Relaxed structures: Hf2TaS3Te3

Sheets with different numbers of layers were taken from layered Hf2TaS3Te3, stacked as in the bulk. Each sheet stands free in vacuum, and its atoms and in-plane lattice relaxed.

Hf2TaS3Te3 (Cm), relaxed in r2SCAN+D3(BJ):
{"group": "Cm", "cell": {"a": 14.361, "b": 3.682, "c": 9.498, "beta": 111.72}, "sites": [["Hf", "2a", 0.165, 0.5, 0.3377], ["Hf", "2a", 0.4926, 0.5, 0.0025], ["S", "2a", 0.0113, 0.5, 0.8302], ["S", "2a", 0.1502, 0, 0.507], ["S", "2a", 0.48, 0, 0.1816], ["Ta", "2a", 0.3329, 0, 0.6694], ["Te", "2a", 0.2068, 0, 0.1356], ["Te", "2a", 0.2792, 0.5, 0.85], ["Te", "2a", 0.382, 0.5, 0.4859]]}

Hf2TaS3Te3 (Cm), relaxed in rVV10:
{"group": "Cm", "cell": {"a": 14.357, "b": 3.718, "c": 9.584, "beta": 111.32}, "sites": [["Hf", "2a", 0.1642, 0.5, 0.3387], ["Hf", "2a", 0.4921, 0.5, 0.0021], ["S", "2a", 0.0132, 0.5, 0.8305], ["S", "2a", 0.1486, 0, 0.5076], ["S", "2a", 0.4783, 0, 0.1817], ["Ta", "2a", 0.3337, 0, 0.6692], ["Te", "2a", 0.2089, 0, 0.1361], ["Te", "2a", 0.2765, 0.5, 0.8496], ["Te", "2a", 0.3845, 0.5, 0.4845]]}

A sheet of Hf2TaS3Te3 (Cm), 1 layer, relaxed in r2SCAN+D3(BJ):
9
Lattice="9.7497 -0.0007 0 -0.6964 3.6194 0 0 0 16.8549" pbc="T T F"
Te 2.177 0.419 6.496
S 8.291 1.595 7.016
S 4.867 2.813 7.119
Hf 0.017 0.003 8.357
Hf 6.257 1.204 8.446
Ta 2.763 2.408 8.405
S 0.738 2.019 9.727
Te 4.058 0.781 10.285
Te 7.046 3.232 10.353

A sheet of Hf2TaS3Te3 (Cm), 1 layer, relaxed in rVV10:
9
Lattice="9.8438 0.0034 0 -0.7016 3.6463 0 0 0 16.8549" pbc="T T F"
Te 2.194 0.422 6.461
S 8.377 1.612 6.995
S 4.911 2.836 7.094
Hf 0.02 0.004 8.361
Hf 6.319 1.216 8.427
Ta 2.784 2.426 8.41
S 0.744 2.034 9.756
Te 4.109 0.791 10.319
Te 7.112 3.259 10.383

A sheet of Hf2TaS3Te3 (Cm), 2 layers, relaxed in r2SCAN+D3(BJ):
18
Lattice="9.7391 -0.0017 0 -0.696 3.6173 0 0 0 23.4863" pbc="T T F"
Te 2.177 0.419 6.498
S 8.288 1.595 6.999
S 4.844 2.808 7.091
Hf 0.018 0.003 8.345
Hf 6.241 1.201 8.41
Ta 2.759 2.407 8.414
S 0.731 2.016 9.728
Te 4.066 0.782 10.286
Te 7.015 3.225 10.309
Te 8.917 1.716 13.161
S 5.259 2.888 13.645
S 2.537 0.488 13.759
Hf 6.743 1.297 14.993
Ta 0.445 0.086 15.065
Hf 3.231 2.497 15.087
S 7.45 3.309 16.371
Te 1.042 2.076 16.944
Te 4.72 0.908 16.988

A sheet of Hf2TaS3Te3 (Cm), 2 layers, relaxed in rVV10:
18
Lattice="9.8398 0.0018 0 -0.7019 3.6479 0 0 0 23.4863" pbc="T T F"
Te 2.183 0.42 6.464
S 8.36 1.609 6.975
S 4.872 2.829 7.066
Hf 0.004 0.001 8.342
Hf 6.288 1.21 8.389
Ta 2.767 2.424 8.425
S 0.718 2.03 9.754
Te 4.101 0.789 10.327
Te 7.066 3.251 10.333
Te 9.029 1.737 13.127
S 5.334 2.918 13.624
S 2.578 0.496 13.733
Hf 6.834 1.315 14.996
Ta 0.464 0.089 15.072
Hf 3.282 2.523 15.07
S 7.544 3.343 16.398
Te 4.784 0.921 17.018
Te 1.081 2.099 16.982
